Relaxed structures: BiSb3STe5

In BiSb3STe5, every Bi atom was replaced by Sc or Ga. Each began in the structure of BiSb3STe5, and the atoms and the lattice relaxed within its symmetry.

BiSb3STe5 (R3m), relaxed in PBE+D3(BJ) (VASP):
{"group": "R3m", "cell": {"a": 4.236, "c": 58.752}, "sites": [["Bi", "3a", 0, 0, 0.2036], ["S", "3a", 0, 0, 0.6084], ["Sb", "3a", 0, 0, 0.2962], ["Sb", "3a", 0, 0, 0.6969], ["Sb", "3a", 0, 0, 0.8005], ["Te", "3a", 0, 0, 0.1042], ["Te", "3a", 0, 0, 0.3932], ["Te", "3a", 0, 0, 0.5003], ["Te", "3a", 0, 0, 0.9007], ["Te", "3a", 0, 0, 0.996]]}

BiSb3STe5 (R3m), relaxed in LDA (SIESTA):
{"group": "R3m", "cell": {"a": 4.251, "c": 57.841}, "sites": [["Bi", "3a", 0, 0, 0.2044], ["S", "3a", 0, 0, 0.6069], ["Sb", "3a", 0, 0, 0.2954], ["Sb", "3a", 0, 0, 0.6968], ["Sb", "3a", 0, 0, 0.8008], ["Te", "3a", 0, 0, 0.1041], ["Te", "3a", 0, 0, 0.3934], ["Te", "3a", 0, 0, 0.5009], ["Te", "3a", 0, 0, 0.9018], ["Te", "3a", 0, 0, 0.9955]]}

ScSb3STe5 (R3m), relaxed in PBE+D3(BJ) (VASP):
{"group": "R3m", "cell": {"a": 4.156, "c": 59.018}, "sites": [["S", "3a", 0, 0, 0.6076], ["Sb", "3a", 0, 0, 0.2951], ["Sb", "3a", 0, 0, 0.6968], ["Sb", "3a", 0, 0, 0.8025], ["Sc", "3a", 0, 0, 0.2021], ["Te", "3a", 0, 0, 0.1066], ["Te", "3a", 0, 0, 0.3938], ["Te", "3a", 0, 0, 0.5045], ["Te", "3a", 0, 0, 0.8946], ["Te", "3a", 0, 0, 0.9963]]}

ScSb3STe5 (R3m), relaxed in LDA (SIESTA):
{"group": "R3m", "cell": {"a": 4.155, "c": 58.395}, "sites": [["S", "3a", 0, 0, 0.6062], ["Sb", "3a", 0, 0, 0.2945], ["Sb", "3a", 0, 0, 0.6967], ["Sb", "3a", 0, 0, 0.8028], ["Sc", "3a", 0, 0, 0.2027], ["Te", "3a", 0, 0, 0.1065], ["Te", "3a", 0, 0, 0.3941], ["Te", "3a", 0, 0, 0.5054], ["Te", "3a", 0, 0, 0.8949], ["Te", "3a", 0, 0, 0.9961]]}

GaSb3STe5 (R3m), relaxed in LDA (SIESTA):
{"group": "R3m", "cell": {"a": 4.153, "c": 56.971}, "sites": [["Ga", "3a", 0, 0, 0.2055], ["S", "3a", 0, 0, 0.6028], ["Sb", "3a", 0, 0, 0.2927], ["Sb", "3a", 0, 0, 0.6968], ["Sb", "3a", 0, 0, 0.805], ["Te", "3a", 0, 0, 0.1067], ["Te", "3a", 0, 0, 0.3949], ["Te", "3a", 0, 0, 0.506], ["Te", "3a", 0, 0, 0.8954], ["Te", "3a", 0, 0, 0.9943]]}
